HfTiZrNi4Si4 (Imm2)

This crystal was built from Hf2ZrNi4Si4 (Immm) by replacing 50% of the Hf by Ti in an ordered pattern.

r2SCAN: meta-GGA DFT (our DFT code), gave the structure
PET-OMat-S: machine-learned potential, relaxed for itself
vdW-DF2: plane-wave DFT (VASP), relaxed for itself

Computing times, on virtual CPUs of a shared AMD EPYC server
Method | k-points | One run
r2SCAN (our DFT code) | 9×9×9 | 5.3 min on 1 CPU
vdW-DF2 (VASP) | 9×9×9 | not given
r2SCAN+rVV10 (our DFT code) | 9×9×9 | 2.6 min on 1 CPU
HSE06 (our DFT code) | 9×9×9 | 2.1 min on 16 CPUs
PET-OMat-S | n/a | under 1 s on 1 CPU
PBEsol+DMFT (w2dynamics) | 10×10×10 | not given
One run is the wall time to compute the 11-atom cell from scratch, at fixed geometry with those k-points, plus any analysis of its bands, orbitals and charges, which differs between methods. DMFT's k-points and times are for primitive cells, which can have fewer atoms, and one run covers its bands and all the iterations of its loop.

The properties listed below are for a state with no moment on Ni. vdW-DF2 is the second nonlocal van der Waals functional, made for molecules.

The crystal is orthorhombic, Imm2 (No. 44), with a = 3.777 Å, b = 6.365 Å, c = 12.418 Å. Its sites are Si 4d (0, 0.310, 0.0031), 2b (0, 1/2, 0.2806), 2b (1/2, 0, 0.2146); Ni 4d (0, 0.199, 0.8226), 4d (0, 0.200, 0.1769); Zr 2b (0, 1/2, 0.4990); Ti 2a (0, 0, 0.6256); Hf 2a (0, 0, 0.3752). Zr has 6 Si at 2.68 to 2.73 Å.

Property | r2SCAN | PET-OMat-S | vdW-DF2
Formation energy (eV/atom) | −0.878 | −0.844 | −0.605
Volume per atom (Å³) | 13.57 | 13.78 | 14.61
Bulk modulus (GPa) | 186 | 169 | n/a
Shear modulus (GPa) | 119 | 102 | n/a
Debye temperature from elasticity (K) | 554 | 515 | n/a

It has no band gap in r2SCAN. It has none in HSE06 either. Dynamical mean-field theory (PBEsol+DMFT in w2dynamics; U = 8.5 eV and J = 0.93 eV on Ni d; U = 3.7 eV and J = 0.57 eV on Ti d) describes the paramagnet at 600 K. Such results depend on U and J. The paramagnet is a Fermi liquid. It has a mass enhancement of 1.2 and no large unscreened d moment.

At 0 K, PBEsol in our DFT code finds no imaginary vibration at the zone centre. Its r2SCAN energy of mixing from Hf2ZrNi4Si4 and Ti2ZrNi4Si4 in the Immm structure is +5 meV/atom.